Computed properties of Zr4AlPb (P-6m2)

The starting structure is that of Zr2Al (P6_3/mmc), with half of the Al replaced by Pb in one ordered arrangement.

How was it computed?
PBEsol: plane-wave DFT (Quantum ESPRESSO), gave the structure
SevenNet-0: machine-learned potential, relaxed for itself

Computing times, on virtual CPUs of a shared server
Method | k-points | One run
PBEsol (Quantum ESPRESSO) | 8×8×6 | 1.7 min on 6 CPUs
SevenNet-0 | n/a | under 1 s on 1 CPU
One run is the wall time to compute the 6-atom cell from scratch, at fixed geometry with those k-points, plus any analysis of its bands, orbitals and charges, which differs between methods.

The density of states is a broadened average over interpolated bands, and can be 20% or more from the value at the Fermi level itself.

Where are the atoms?
The crystal is hexagonal, P-6m2 (No. 187), with a = 4.982 Å, c = 5.886 Å. Its sites are Al 1a (0, 0, 0); Zr 2i (2/3, 1/3, 0.244), 1b (0, 0, 1/2), 1c (1/3, 2/3, 0); Pb 1d (1/3, 2/3, 1/2).

What is known of its stability?
At 0 K, SevenNet-0 finds no imaginary vibration in a supercell of 48 atoms.

What does the calculation predict?
Formation energy (eV/atom): PBEsol gives −0.314, SevenNet-0 gives −0.255
Volume per atom (Å³): PBEsol gives 21.08, SevenNet-0 gives 22.17
Bulk modulus (GPa): SevenNet-0 gives 92
Density of states at E_F (states/eV per atom): PBEsol gives 0.83

It has no band gap in PBEsol, and the states at the Fermi level are mainly Zr d. The force field EAM disagrees on the volume per atom, giving 24.99 Å³.